Orthorhombic Fe3Co3Ni2 from first principles

This crystal was modelled from Fe3Co3Pd2 (Fmmm; itself made from Fe5Co3 by substitution) by replacing Pd by Ni.

Structure relaxed by PBEsol in a DFT program. Also run on that structure: the hybrid HSE06. Relaxed separately: the machine-learned potential SevenNet-l3i5 and r2SCAN.

Computing times, on virtual CPUs of a shared AMD EPYC server
Method | k-points | One run
PBEsol | 9×9×9 | 1.7 min on 1 CPU
r2SCAN | 9×9×9 | 81 s on 2 CPUs
HSE06 | 7×7×7 | 2.2 min on 12 CPUs
SevenNet-l3i5 | n/a | under 1 s on 1 CPU
PBEsol+DMFT (w2dynamics) | 8×8×8 | not given
One run is the wall time to compute the 8-atom cell from scratch, at fixed geometry with those k-points, plus any analysis of its bands, orbitals and charges, which differs between methods. DMFT's k-points and times are for primitive cells, which can have fewer atoms, and one run covers its bands and all the iterations of its loop.

HSE06 tends to make a metal's bands too wide and its moments too large, so a GGA is often nearer to measurement. The density of states is a broadened average over interpolated bands, and can be 20% or more from the value at the Fermi level itself. The spins were started parallel, and another order may lie lower.

The crystal is orthorhombic (Fmmm). Its primitive cell in extended XYZ format, in Å:
8
Lattice="0 3.5092 3.4642 3.5224 0 3.4642 3.5224 3.5092 0" pbc="T T T"
Fe 0 0 0
Fe 1.761 1.755 3.464
Fe 1.761 1.755 0
Co 3.522 1.755 1.732
Co 3.522 3.509 3.464
Co 0 1.755 1.732
Ni 1.761 3.509 1.732
Ni 1.761 0 1.732

Property | PBEsol | HSE06 | SevenNet-l3i5 | r2SCAN
Formation energy (eV/atom) | −0.009 | n/a | −0.073 | −0.081
Spin moment per atom (μB) | 1.71 | 1.94 | n/a | 1.99
Volume per atom (Å³) | 10.71 | n/a | 11.16 | 11.27
Bulk modulus (GPa) | n/a | n/a | 231 | n/a
Density of states at E_F (states/eV per atom) | 0.97 | 0.37 | n/a | 0.67
Highest phonon at Γ (cm⁻¹) | 322 | n/a | 287 | n/a

It has no band gap in PBEsol, and the states at the Fermi level are mainly Co d and Fe d. It has none in HSE06 either. Dynamical mean-field theory (PBEsol+DMFT in w2dynamics; U = 7.3 eV and J = 0.88 eV on Co d; U = 6.6 eV and J = 0.82 eV on Fe d; U = 8.5 eV and J = 0.93 eV on Ni d) describes the paramagnet at 600 K. Such results depend on U and J. The paramagnet is a bad metal, in which d electrons of Fe scatter too strongly to form quasiparticles, so it has no mass enhancement. It has unscreened d moments of up to 2.0 μB.

At 0 K, PBEsol finds no imaginary vibration at the zone centre.